Trigonal MnPdS2 from first principles

The starting structure is a calculated one from the Alexandria database (agm002780351).

Method
The geometry is from PBEsol (VASP, 500 eV cutoff) under symmetry constraints. Single-point runs followed with the hybrid HSE06 (VASP).

Computing times, on virtual CPUs of a shared Intel Xeon server
Method | k-points | One run
PBEsol (VASP) | 13×13×13 | not given
MVS (VASP) | 13×13×13 | not given
r2SCAN (VASP) | 13×13×13 | not given
HSE06 (VASP) | 7×7×7 | not given
RPA@PBEsol (VASP) | n/a | not given
PBEsol+DMFT (w2dynamics) | 12×12×12 | 11 min on 8 CPUs
One run is the wall time to compute the 4-atom cell from scratch, at fixed geometry with those k-points, plus any analysis of its bands, orbitals and charges, which differs between methods. The RPA's time for a cell covers about twenty starts of its program, on the primitive cell and several k-meshes, which count as one run. DMFT's k-points and times are for primitive cells, which can have fewer atoms, and one run covers its bands and all the iterations of its loop.

The formation energy's elemental references include antiferromagnetic fcc Mn and the S8 molecule. The anisotropy is the energy with the spins across an axis, as a mean over such directions, less that with them along it. Here that axis is the crystal's main axis of symmetry. It is the spin-orbit part alone, with no dipolar or shape energy, for a perfectly ordered crystal at 0 K, from the magnetic force theorem on a finer k-mesh than the one listed (in the first method, 23×23×23). In tests on 17 metals, PBEsol gave the measured sign for 16, but came within a factor of two for only 10. A semiconductor whose gap it closes can get the wrong sign, as MnTe did. Bulk MnPdS2 was computed with parallel spins. At its relaxed geometry under PBEsol, the lower of two antiparallel starts ends about 20 meV per magnetic atom higher, and no other order was tried.

Structure
The crystal is trigonal (R-3m). Its primitive cell in extended XYZ format, in Å:
4
Lattice="1.5541 2.6917 0 -1.5541 2.6917 0 0 -1.7945 7.2573" pbc="T T T"
S 0 1.794 1.369
S 0 1.794 5.888
Mn 0 0 0
Pd 0 1.794 3.629

Properties
Property | PBEsol | HSE06
Formation energy (eV/atom) | −0.485 | n/a
Spin moment per atom (μB) | 0.49 | 0.75
Volume per atom (Å³) | 15.18 | n/a
Magnetocrystalline anisotropy (positive for an easy axis), in meV/atom | −0.075 | n/a

It has no band gap in PBEsol, and the states at the Fermi level are mainly Pd d and Mn d. The machine-learned potential PET-OMat-S disagrees on the volume per atom, giving 16.51 Å³. Dynamical mean-field theory (PBEsol+DMFT in w2dynamics; U = 6 eV and J = 0.76 eV on Mn d; U = 5.1 eV and J = 0.7 eV on Pd d; a static U of 3 eV on S p) describes the paramagnet at 600 K. Such results depend on U and J, and some true Mott insulators stay metals. The paramagnet is a bad metal, in which d electrons of Mn scatter too strongly to form quasiparticles, so it has no mass enhancement. It has unscreened d moments of up to 2.1 μB.

Stability
At 0 K, the machine-learned potential PET-OMat-S finds it unstable, with imaginary vibration in a supercell of 64 atoms (down to 36i cm⁻¹). The RPA's numerical error is about 5 meV per atom in a crystal with a clear gap and 15 in one without (40 in a magnetic metal), or at times three times that, so it doesn't resolve smaller differences. Its formation energies count from magnetic elements whose own energies can be 0.1 to 0.2 eV per atom off. In RPA@PBEsol (VASP), at the PBEsol geometry and so with some strain energy, this crystal's formation energy from the elements is −0.503 eV/atom.